Computed properties of Fe2Co3Al (P4/mmm)

The starting structure is that of CoFe (Pm-3m), with 1/3 of the Fe replaced by Al in one ordered arrangement.

Method
Structure relaxed by PBE in the program VASP. Relaxed separately: the machine-learned potential PET-OMat-S.

Computing times, on virtual CPUs of a shared server
Method | k-points | One run
PBE (VASP) | 14×14×5 | 3.2 min on 2 CPUs
PET-OMat-S | n/a | under 1 s on 1 CPU
One run is the wall time to compute the 6-atom cell from scratch, at fixed geometry with those k-points, plus any analysis of its bands, orbitals and charges, which differs between methods.

The density of states is a broadened average over interpolated bands, and can be 20% or more from the value at the Fermi level itself. Bulk Fe2Co3Al was computed with parallel spins. At its relaxed geometry under PBE, the lower of two antiparallel starts ends within 15 meV per magnetic atom, so the true order is left open.

Structure
data_Fe2Co3Al
_symmetry_space_group_name_H-M 'P4/mmm'
_symmetry_Int_Tables_number 123
_cell_length_a 2.853
_cell_length_b 2.853
_cell_length_c 8.528
_cell_angle_alpha 90
_cell_angle_beta 90
_cell_angle_gamma 90
loop_
_atom_site_label
_atom_site_fract_x
_atom_site_fract_y
_atom_site_fract_z
Al1 0 0 0
Fe1 0 0 0.3337
Co1 0.5 0.5 0.1733
Co2 0.5 0.5 0.5

Properties
Property | PBE | PET-OMat-S
Formation energy (eV/atom) | −0.236 | −0.235
Spin moment per atom (μB) | 1.60 | n/a
Volume per atom (Å³) | 11.57 | 11.58
Bulk modulus (GPa) | 180 | 170
Density of states at E_F (states/eV per atom) | 0.46 | n/a
Shear modulus (GPa) | 97 | 89
Highest phonon at Γ (cm⁻¹) | 345 | 341

It has no band gap in PBE, and the states at the Fermi level are mainly Fe d and Co d. The force field EAM disagrees on the shear modulus, giving 63 GPa.

Stability
At 0 K, PBE finds no imaginary vibration at the zone centre.